Relaxed structures: Hf4ZnN3

In Hf4ZnN3, one Zn atom in 6 was replaced by Mg, Co or Cd. All runs used one cell of 48 atoms, in which the atoms and the lattice relaxed.

Hf4ZnN3 (P63/mmc), relaxed in r2SCAN+rVV10:
{"group": "P6_3/mmc", "cell": {"a": 3.199, "c": 24.209}, "sites": [["Hf", "4e", 0, 0, 0.1594], ["Hf", "4f", "1/3", "2/3", 0.0556], ["N", "2a", 0, 0, 0], ["N", "4f", "1/3", "2/3", 0.6071], ["Zn", "2c", "1/3", "2/3", 0.25]]}

Mg substituting for Zn in Hf4ZnN3 (P63/mmc), 1 in 6, relaxed in r2SCAN:
{"group": "P-62m", "cell": {"a": 5.551, "c": 24.572}, "sites": [["Hf", "2e", 0, 0, 0.3022], ["Hf", "4h", "1/3", "2/3", 0.3023], ["Hf", "6i", 0, 0.3334, 0.1922], ["Hf", "6i", 0, 0.662, 0.4048], ["Hf", "6i", 0, 0.6667, 0.0898], ["Mg", "1b", 0, 0, 0.5], ["N", "2e", 0, 0, 0.1415], ["N", "4h", "1/3", "2/3", 0.1415], ["N", "6i", 0, 0.3315, 0.3527], ["N", "6i", 0, 0.6665, 0.2473], ["Zn", "2d", "1/3", "2/3", 0.5], ["Zn", "3f", 0, 0.3333, 0]]}

Mg substituting for Zn in Hf4ZnN3 (P63/mmc), 1 in 6, relaxed in PBEsol:
{"group": "P-62m", "cell": {"a": 5.522, "c": 24.415}, "sites": [["Hf", "2e", 0, 0, 0.3018], ["Hf", "4h", "1/3", "2/3", 0.3018], ["Hf", "6i", 0, 0.3334, 0.1924], ["Hf", "6i", 0, 0.6623, 0.4044], ["Hf", "6i", 0, 0.6667, 0.09], ["Mg", "1b", 0, 0, 0.5], ["N", "2e", 0, 0, 0.1408], ["N", "4h", "1/3", "2/3", 0.1407], ["N", "6i", 0, 0.3317, 0.3533], ["N", "6i", 0, 0.6665, 0.2472], ["Zn", "2d", "1/3", "2/3", 0.5], ["Zn", "3f", 0, 0.3333, 0]]}

Mg substituting for Zn in Hf4ZnN3 (P63/mmc), 1 in 6, relaxed in r2SCAN+rVV10:
{"group": "P-62m", "cell": {"a": 5.537, "c": 24.494}, "sites": [["Hf", "2e", 0, 0, 0.3022], ["Hf", "4h", "1/3", "2/3", 0.3022], ["Hf", "6i", 0, 0.3334, 0.1922], ["Hf", "6i", 0, 0.662, 0.405], ["Hf", "6i", 0, "2/3", 0.0896], ["Mg", "1b", 0, 0, 0.5], ["N", "2e", 0, 0, 0.1413], ["N", "4h", "1/3", "2/3", 0.1413], ["N", "6i", 0, 0.3315, 0.3528], ["N", "6i", 0, 0.6665, 0.2472], ["Zn", "2d", "1/3", "2/3", 0.5], ["Zn", "3f", 0, 0.3333, 0]]}

Co substituting for Zn in Hf4ZnN3 (P63/mmc), 1 in 6, relaxed in r2SCAN:
{"group": "P-62m", "cell": {"a": 5.547, "c": 24.164}, "sites": [["Co", "1b", 0, 0, 0.5], ["Hf", "2e", 0, 0, 0.3071], ["Hf", "4h", "1/3", "2/3", 0.3072], ["Hf", "6i", 0, 0.3335, 0.1958], ["Hf", "6i", 0, 0.6668, 0.0914], ["Hf", "6i", 0, 0.6743, 0.413], ["N", "2e", 0, 0, 0.144], ["N", "4h", "1/3", "2/3", 0.1439], ["N", "6i", 0, 0.3359, 0.359], ["N", "6i", 0, 0.6661, 0.2518], ["Zn", "2d", "1/3", "2/3", 0.5], ["Zn", "3f", 0, 0.3339, 0]]}

Co substituting for Zn in Hf4ZnN3 (P63/mmc), 1 in 6, relaxed in PBEsol:
{"group": "P-62m", "cell": {"a": 5.518, "c": 24.0}, "sites": [["Co", "1b", 0, 0, 0.5], ["Hf", "2e", 0, 0, 0.3069], ["Hf", "4h", "1/3", "2/3", 0.3069], ["Hf", "6i", 0, 0.3335, 0.196], ["Hf", "6i", 0, 0.6668, 0.0916], ["Hf", "6i", 0, 0.6739, 0.4127], ["N", "2e", 0, 0, 0.1433], ["N", "4h", "1/3", "2/3", 0.1432], ["N", "6i", 0, 0.336, 0.3596], ["N", "6i", 0, 0.6663, 0.2518], ["Zn", "2d", "1/3", "2/3", 0.5], ["Zn", "3f", 0, 0.3338, 0]]}

Co substituting for Zn in Hf4ZnN3 (P63/mmc), 1 in 6, relaxed in r2SCAN+rVV10:
{"group": "P-62m", "cell": {"a": 5.533, "c": 24.087}, "sites": [["Co", "1a", 0, 0, 0], ["Hf", "2e", 0, 0, 0.1929], ["Hf", "4h", "1/3", "2/3", 0.1929], ["Hf", "6i", 0, 0.3258, 0.0869], ["Hf", "6i", 0, 0.3332, 0.4089], ["Hf", "6i", 0, 0.6665, 0.3043], ["N", "2e", 0, 0, 0.3562], ["N", "4h", "1/3", "2/3", 0.3563], ["N", "6i", 0, 0.3339, 0.2483], ["N", "6i", 0, 0.6641, 0.1408], ["Zn", "2c", "1/3", "2/3", 0], ["Zn", "3g", 0, 0.6661, 0.5]]}

Cd substituting for Zn in Hf4ZnN3 (P63/mmc), 1 in 6, relaxed in r2SCAN:
{"group": "P-62m", "cell": {"a": 5.558, "c": 24.468}, "sites": [["Cd", "1a", 0, 0, 0], ["Hf", "2e", 0, 0, 0.1966], ["Hf", "4h", "1/3", "2/3", 0.1969], ["Hf", "6i", 0, 0.3333, 0.4098], ["Hf", "6i", 0, 0.3374, 0.0942], ["Hf", "6i", 0, 0.6667, 0.3071], ["N", "2e", 0, 0, 0.358], ["N", "4h", "1/3", "2/3", 0.358], ["N", "6i", 0, 0.3333, 0.2519], ["N", "6i", 0, 0.6682, 0.1459], ["Zn", "2c", "1/3", "2/3", 0], ["Zn", "3g", 0, 0.6665, 0.5]]}

Cd substituting for Zn in Hf4ZnN3 (P63/mmc), 1 in 6, relaxed in PBEsol:
{"group": "P-62m", "cell": {"a": 5.529, "c": 24.301}, "sites": [["Cd", "1b", 0, 0, 0.5], ["Hf", "2e", 0, 0, 0.3031], ["Hf", "4h", "1/3", "2/3", 0.3028], ["Hf", "6i", 0, 0.3333, 0.1932], ["Hf", "6i", 0, 0.6629, 0.4056], ["Hf", "6i", 0, 0.6667, 0.0904], ["N", "2e", 0, 0, 0.1412], ["N", "4h", "1/3", "2/3", 0.1412], ["N", "6i", 0, 0.3319, 0.3548], ["N", "6i", 0, 0.6667, 0.2481], ["Zn", "2d", "1/3", "2/3", 0.5], ["Zn", "3f", 0, 0.3335, 0]]}

Cd substituting for Zn in Hf4ZnN3 (P63/mmc), 1 in 6, relaxed in r2SCAN+rVV10:
{"group": "P-62m", "cell": {"a": 5.543, "c": 24.386}, "sites": [["Cd", "1b", 0, 0, 0.5], ["Hf", "2e", 0, 0, 0.3034], ["Hf", "4h", "1/3", "2/3", 0.3031], ["Hf", "6i", 0, 0.3333, 0.0899], ["Hf", "6i", 0, 0.3374, 0.406], ["Hf", "6i", 0, 0.6667, 0.1929], ["N", "2e", 0, 0, 0.1418], ["N", "4h", "1/3", "2/3", 0.1418], ["N", "6i", 0, 0.3333, 0.2481], ["N", "6i", 0, 0.6682, 0.3543], ["Zn", "2d", "1/3", "2/3", 0.5], ["Zn", "3f", 0, 0.6665, 0]]}
